Crystal record: HfZr2WF12 (R-3m)

HfZr2WF12 was built from HfZr2WCl12 (R-3m; itself made from ZrVF6 by substitution) by replacing Cl by F.

The DFT code relaxed the cell in LDA, with the DFT code's soft PAW datasets, plane waves to 420 eV, Gaussian smearing of 0.1 eV.

Computing times, on virtual CPUs of a shared Intel Xeon (Granite Rapids) server
Method | k-points | One run
LDA | 6×6×6 | 2.1 min on 1 CPU
HSE06 | 3×3×3 | 6.1 min on 2 CPUs
One run is the wall time to compute the 16-atom cell from scratch, at fixed geometry with those k-points, plus any analysis of its bands, orbitals and charges, which differs between methods.

The cell's proportions changed by 26% as it relaxed. The density of states is a broadened average over interpolated bands, and can be 20% or more from the value at the Fermi level itself.

The crystal is trigonal (R-3m). Its primitive cell in extended XYZ format, in Å:
16
Lattice="3.0844 5.3424 0 -3.0844 5.3424 0 0 -3.5616 7.9737" pbc="T T T"
F 0 8.877 0.895
F -1.519 6.246 0.895
F 0 -1.754 7.079
F 1.519 6.246 0.895
F -1.519 0.877 7.079
F 1.519 0.877 7.079
F 0 1.815 5.011
F 1.513 4.435 5.011
F 0 5.308 2.962
F -1.513 4.435 5.011
F 1.513 2.688 2.962
F -1.513 2.688 2.962
Zr 0 0 6.099
Zr 0 7.123 1.875
Hf 0 3.562 3.987
W 0 0 0

Property | LDA
Formation energy (eV/atom) | −3.134
Volume per atom (Å³) | 16.42
Density of states within 0.4 eV of E_F (states/eV per atom) | 0.51

It has no band gap in LDA, and the states at the Fermi level are mainly W d and Zr d. The machine-learned potential PET-MAD-S 1.6 has no result, as it relaxes the crystal to another structure.